Relaxed structures: WMoO6

In WMoO6, every Mo atom was replaced by S, Cr or Te. Each began in the structure of WMoO6, and the atoms and the lattice relaxed within its symmetry.

WCrO6 (P4mm), held on the lattice of WMoO6, relaxed in PBE (doubtful):
{"group": "P4mm", "cell": {"a": 5.313, "c": 4.107}, "sites": [["Cr", "1b", 0.5, 0.5, 0.9185], ["O", "1a", 0, 0, 0.4872], ["O", "1b", 0.5, 0.5, 0.5376], ["O", "4d", 0.2567, 0.2567, 0.9991], ["W", "1a", 0, 0, 0.0601]]}
